Crystal record: TaV3In2C2 (P3m1)

This crystal was built from TiV3In2C2 (P3m1) by replacing Ti by Ta.

The geometry is from r2SCAN (our DFT code, 500 eV cutoff) under symmetry constraints. Values from PBEsol (our DFT code) follow a separate relaxation.

Computing times, on virtual CPUs of a shared AMD EPYC server
Method | k-points | One run
r2SCAN (our DFT code) | 14×14×3 | 68 s on 1 CPU
PBEsol (our DFT code) | 14×14×3 | 48 s on 1 CPU
MS2 (GPAW) | 14×14×3 | not given
MS0 (VASP) | 14×14×3 | not given
HSE06 (our DFT code) | 11×11×3 | 66 s on 6 CPUs
One run is the wall time to compute the 8-atom cell from scratch, at fixed geometry with those k-points, plus any analysis of its bands, orbitals and charges, which differs between methods.

The formation energy's elemental references include diamond-cubic C. The resistivity is only the part that phonons cause in a perfect, ordered crystal, by the Boltzmann equation with harmonic phonons and no thermal expansion. In tests, half of 74 compounds measured 1.1 to 2 times r2SCAN's value, or 1.2 to 2.1 times PBEsol's, in part from their defects. A quarter measured more, carbides often several times as much, and a few about a third less than was computed. Spin-orbit coupling is left out, and can matter with Ta: in tests with Ta, W, Re, Ir and Pt, leaving it out put the resistivity 4 to 36% low. The mean over directions is the inverse of the mean conductivity, and is near a polycrystal's value.

The crystal is trigonal (P3m1). Its primitive cell in POSCAR format:
TaV3In2C2
1.0
3.0553 0 0
-1.5277 2.646 0
0 0 13.7182
C Ta V In
2 1 3 2
Direct
0.6667 0.3333 0.4239
0.6667 0.3333 0.9099
0 0 0.0021
0 0 0.3495
0.3333 0.6667 0.4982
0.3333 0.6667 0.8363
0 0 0.6675
0.3333 0.6667 0.1818

At 0 K, r2SCAN finds no imaginary vibration in a supercell of 400 atoms.

Property | Method and value
Formation energy (eV/atom) | r2SCAN gives −0.465, PBEsol gives −0.437
Volume per atom (Å³) | r2SCAN gives 13.86, PBEsol gives 13.58
Resistivity from phonons at 300 K (mean over directions), in μΩ cm | r2SCAN gives 39.3, PBEsol gives 25.9
Bulk modulus (GPa) | PBEsol gives 173

It has no band gap in r2SCAN, and the states at the Fermi level are mainly V d. It has none in HSE06 either.